Relaxed structures: PtAg

Films of PtAg were cut with (0001) or (10-11) faces. Each has the bulk's composition, and bare surfaces. Indices refer to the conventional cell of the ordered crystal (R-3m). On the cubic axes of the simpler crystal in which Ag and Pt aren't told apart, (0001) is of the type {111} and (10-11) is of the type {533}. The in-plane lattice was held at the bulk's, and all atoms relaxed.

The (0001) surface of PtAg (R-3m), 9.4 Å film, relaxed in r2SCAN:
4
Lattice="2.7955 0 0 -1.3977 2.4209 0 0 0 19.9796" pbc="T T F"
Ag 0 1.614 6.457
Pt 0 0 8.81
Pt 1.398 0.807 11.169
Ag 0 1.614 13.523

The (0001) surface of PtAg (R-3m), 9.4 Å film, relaxed in PBEsol:
4
Lattice="2.7774 0 0 -1.3887 2.4053 0 0 0 19.9796" pbc="T T F"
Ag 0 1.604 6.496
Pt 0 0 8.826
Pt 1.389 0.802 11.154
Ag 0 1.604 13.483

The (10-11) surface of PtAg (R-3m), 9.6 Å film, relaxed in r2SCAN:
16
Lattice="9.6022 0.0074 0 -0.409 2.7654 0 0 0 21.9901" pbc="T T F"
Ag 1.73 0.256 6.451
Pt 3.774 1.971 7.264
Pt 6.174 0.913 7.785
Ag 8.376 2.652 7.912
Ag 1.343 1.612 8.879
Pt 3.907 0.578 9.628
Pt 6.197 2.33 10.091
Ag 8.752 1.294 10.557
Ag 1.674 0.248 11.433
Pt 3.82 1.978 11.899
Pt 6.519 0.964 12.363
Ag 8.674 2.696 13.111
Ag 1.64 1.656 14.078
Pt 4.252 0.629 14.205
Pt 6.242 2.336 14.726
Ag 8.696 1.286 15.539

The (10-11) surface of PtAg (R-3m), 9.6 Å film, relaxed in PBEsol:
16
Lattice="9.4902 -0.0001 0 -0.4064 2.7476 0 0 0 21.9901" pbc="T T F"
Ag 1.644 0.243 6.5
Pt 3.684 1.949 7.273
Pt 6.071 0.898 7.78
Ag 8.249 2.624 7.983
Ag 1.31 1.598 8.904
Pt 3.858 0.571 9.625
Pt 6.092 2.305 10.086
Ag 8.634 1.277 10.573
Ag 1.669 0.247 11.417
Pt 3.805 1.967 11.904
Pt 6.445 0.953 12.365
Ag 8.587 2.674 13.086
Ag 1.648 1.648 14.007
Pt 4.232 0.626 14.21
Pt 6.212 2.323 14.717
Ag 8.659 1.281 15.49
